Relaxed structures: Pb2SeTe

In Pb2SeTe, every Pb atom was replaced by Cd or Sn. Each began in the structure of Pb2SeTe, and the atoms and the lattice relaxed within its symmetry.

Pb2SeTe (Pmmn), relaxed in r2SCAN:
{"group": "Pmmn", "origin": 2, "cell": {"a": 4.417, "b": 7.716, "c": 7.651}, "sites": [["Pb", "4e", 0.25, 0.0024, 0.2676], ["Se", "2b", 0.25, 0.75, 0.5791], ["Te", "2a", 0.25, 0.25, 0.9132]]}

Pb2SeTe (Pmmn), relaxed in PBEsol:
{"group": "Pmmn", "origin": 2, "cell": {"a": 4.348, "b": 7.649, "c": 7.523}, "sites": [["Pb", "4e", 0.25, 0.0034, 0.2674], ["Se", "2b", 0.25, 0.75, 0.5821], ["Te", "2a", 0.25, 0.25, 0.9154]]}

Pb2SeTe (Pmmn), relaxed in HSE06:
{"group": "Pmmn", "origin": 2, "cell": {"a": 4.408, "b": 7.701, "c": 7.647}, "sites": [["Pb", "4e", 0.25, 0.0021, 0.2675], ["Se", "2b", 0.25, 0.75, 0.5783], ["Te", "2a", 0.25, 0.25, 0.9131]]}

Cd2SeTe (Pmmn), unstable to distortion according to a learned potential, relaxed in r2SCAN:
{"group": "Pmmn", "origin": 2, "cell": {"a": 4.158, "b": 6.844, "c": 7.267}, "sites": [["Cd", "4e", 0.25, 0.0069, 0.7334], ["Se", "2b", 0.25, 0.75, 0.4243], ["Te", "2a", 0.25, 0.25, 0.0904]]}

Cd2SeTe (Pmmn), unstable to distortion according to a learned potential, relaxed in PBEsol:
{"group": "Pmmn", "origin": 2, "cell": {"a": 4.091, "b": 6.761, "c": 7.219}, "sites": [["Cd", "4e", 0.25, 0.0094, 0.7336], ["Se", "2b", 0.25, 0.75, 0.4265], ["Te", "2a", 0.25, 0.25, 0.0908]]}

Cd2SeTe (Pmmn), unstable to distortion according to a learned potential, relaxed in HSE06:
{"group": "Pmmn", "origin": 2, "cell": {"a": 4.163, "b": 6.826, "c": 7.267}, "sites": [["Cd", "4e", 0.25, 0.0061, 0.7335], ["Se", "2b", 0.25, 0.75, 0.4244], ["Te", "2a", 0.25, 0.25, 0.0902]]}

Sn2SeTe (Pmmn), unstable to distortion according to a learned potential, relaxed in r2SCAN:
{"group": "Pmmn", "origin": 2, "cell": {"a": 4.284, "b": 7.652, "c": 7.388}, "sites": [["Se", "2b", 0.25, 0.75, 0.5798], ["Sn", "4e", 0.25, 0.0017, 0.2689], ["Te", "2a", 0.25, 0.25, 0.913]]}

Sn2SeTe (Pmmn), unstable to distortion according to a learned potential, relaxed in PBEsol:
{"group": "Pmmn", "origin": 2, "cell": {"a": 4.185, "b": 7.656, "c": 7.192}, "sites": [["Se", "2b", 0.25, 0.75, 0.5847], ["Sn", "4e", 0.25, 0.0038, 0.2687], ["Te", "2a", 0.25, 0.25, 0.9153]]}

Sn2SeTe (Pmmn), unstable to distortion according to a learned potential, relaxed in HSE06:
{"group": "Pmmn", "origin": 2, "cell": {"a": 4.301, "b": 7.569, "c": 7.467}, "sites": [["Se", "2b", 0.25, 0.75, 0.5728], ["Sn", "4e", 0.25, 0.5003, 0.2702], ["Te", "2a", 0.25, 0.25, 0.9093]]}

Sn2SeTe (Pmmn), held on the lattice of Pb2SeTe, relaxed in r2SCAN:
{"group": "Pmmn", "origin": 2, "cell": {"a": 4.419, "b": 7.714, "c": 7.651}, "sites": [["Se", "2b", 0.25, 0.75, 0.5612], ["Sn", "4e", 0.25, 0.5109, 0.276], ["Te", "2a", 0.25, 0.25, 0.8969]]}

Sn2SeTe (Pmmn), held on the lattice of Pb2SeTe, relaxed in PBEsol:
{"group": "Pmmn", "origin": 2, "cell": {"a": 4.347, "b": 7.645, "c": 7.52}, "sites": [["Se", "2b", 0.25, 0.75, 0.5751], ["Sn", "4e", 0.25, 0, 0.2706], ["Te", "2a", 0.25, 0.25, 0.9096]]}

Sn2SeTe (Pmmn), held on the lattice of Pb2SeTe, relaxed in HSE06:
{"group": "Pmmn", "origin": 2, "cell": {"a": 4.41, "b": 7.7, "c": 7.645}, "sites": [["Se", "2b", 0.25, 0.75, 0.5605], ["Sn", "4e", 0.25, 0.511, 0.2759], ["Te", "2a", 0.25, 0.25, 0.8965]]}
